Relaxed structures: SrBi2SnO6

In SrBi2SnO6, a fraction x of the Bi atoms was replaced by Sb. Every composition used one cell of 10 atoms with 2 of these sites, and the atoms and the lattice relaxed.

SrBi2SnO6 (R3), relaxed in PBEsol (our DFT code):
{"group": "R3", "cell": {"a": 5.962, "c": 15.055}, "sites": [["Bi", "3a", 0, 0, 0.2207], ["Bi", "3a", 0, 0, 0.723], ["O", "9b", 0.0031, 0.3958, 0.7852], ["O", "9b", 0.0743, 0.6692, 0.2786], ["Sn", "3a", 0, 0, 0.5137], ["Sr", "3a", 0, 0, 0.9994]]}

SrBi2SnO6 (R3), relaxed in LDA (SIESTA):
{"group": "R3", "cell": {"a": 5.939, "c": 14.92}, "sites": [["Bi", "3a", 0, 0, 0.2236], ["Bi", "3a", 0, 0, 0.7268], ["O", "9b", 0.0035, 0.3937, 0.7836], ["O", "9b", 0.0725, 0.6679, 0.2781], ["Sn", "3a", 0, 0, 0.5132], ["Sr", "3a", 0, 0, 0.9995]]}

SrBiSbSnO6 (R3), unstable to distortion according to a learned potential, relaxed in r2SCAN (our DFT code):
{"group": "R3", "cell": {"a": 6.035, "c": 15.91}, "sites": [["Bi", "3a", 0, 0, 0.2932], ["O", "9b", 0.1054, 0.7071, 0.0547], ["O", "9b", 0.1216, 0.3516, 0.5395], ["Sb", "3a", 0, 0, 0.7955], ["Sn", "3a", 0, 0, 0.4818], ["Sr", "3a", 0, 0, 0.9986]]}

SrBiSbSnO6 (R3), unstable to distortion according to a learned potential, relaxed in LDA (SIESTA):
{"group": "R3", "cell": {"a": 5.89, "c": 14.971}, "sites": [["Bi", "3a", 0, 0, 0.726], ["O", "9b", 0.0114, 0.4003, 0.7861], ["O", "9b", 0.0744, 0.6765, 0.278], ["Sb", "3a", 0, 0, 0.2187], ["Sn", "3a", 0, 0, 0.5143], ["Sr", "3a", 0, 0, 0.997]]}

SrSb2SnO6 (R3), relaxed in LDA (SIESTA) (doubtful: it relaxed to a cell whose proportions differ from the given one's by over 8%):
{"group": "R3", "cell": {"a": 5.945, "c": 14.507}, "sites": [["O", "9b", 0.0075, 0.7511, 0.3828], ["O", "9b", 0.0835, 0.3516, 0.547], ["Sb", "3a", 0, 0, 0.2805], ["Sb", "3a", 0, 0, 0.7833], ["Sn", "3a", 0, 0, 0.4891], ["Sr", "3a", 0, 0, 0.0096]]}
